Computed properties of HfFeCoSi (P4222)

This crystal was built from TiFeCoSi (F-43m) by rearranging the Si and Ti atoms into a pattern of space group P4222, then replacing Ti by Hf.

Method
PBEsol: plane-wave DFT (VASP), gave the structure
PET-OMat-S: machine-learned potential, relaxed for itself
r2SCAN: meta-GGA DFT (VASP), at the PBEsol geometry
HLE17: meta-GGA DFT (VASP), at the PBEsol geometry

Computing times, on virtual CPUs of a shared Intel Xeon server
Method | k-points | One run
PBEsol (VASP) | 6×6×6 | not given
r2SCAN (VASP) | 6×6×6 | not given
HLE17 (VASP) | 6×6×6 | not given
PET-OMat-S | n/a | under 1 s on 1 CPU
PBEsol+DMFT (w2dynamics) | 6×6×6 | 14 min on 8 CPUs
One run is the wall time to compute the 16-atom cell from scratch, at fixed geometry with those k-points, plus any analysis of its bands, orbitals and charges, which differs between methods. DMFT's k-points and times are for primitive cells, which can have fewer atoms, and one run covers its bands and all the iterations of its loop.

HLE17 is the meta-GGA TPSS with its exchange raised by a quarter and its correlation halved, for band gaps. The density of states is a broadened average over interpolated bands, and can be 20% or more from the value at the Fermi level itself. The spins were started parallel, and another order may lie lower.

Properties
Formation energy (eV/atom): PBEsol gives −0.469, PET-OMat-S gives −0.385
Spin moment per atom (μB): PBEsol gives 0.21, r2SCAN gives 0.28, HLE17 gives 0.36
Volume per atom (Å³): PBEsol gives 12.66, PET-OMat-S gives 13.13
Bulk modulus (GPa): PET-OMat-S gives 176
Density of states within 0.4 eV of E_F (states/eV per atom): PBEsol gives 0.70, r2SCAN gives 0.43, HLE17 gives 0.57

It has no band gap in PBEsol, and the states at the Fermi level are mainly Co d and Fe d. Dynamical mean-field theory (PBEsol+DMFT in w2dynamics; U = 7.3 eV and J = 0.88 eV on Co d; U = 6.6 eV and J = 0.82 eV on Fe d) describes the paramagnet at 600 K. Such results depend on U and J. The paramagnet is a Fermi liquid. It has a mass enhancement of 1.5 and no large unscreened d moment.

Stability
At 0 K, PET-OMat-S finds no imaginary vibration at the zone centre.

Structure
data_HfFeCoSi
_symmetry_space_group_name_H-M 'P4222'
_symmetry_Int_Tables_number 93
_cell_length_a 5.926
_cell_length_b 5.926
_cell_length_c 5.767
_cell_angle_alpha 90
_cell_angle_beta 90
_cell_angle_gamma 90
loop_
_atom_site_label
_atom_site_fract_x
_atom_site_fract_y
_atom_site_fract_z
Si1 0 0.5 0
Si2 0.5 0.5 0
Hf1 0 0 0
Hf2 0.5 0 0
Fe1 0.2633 0.7367 0.25
Co1 0.2722 0.2722 0.25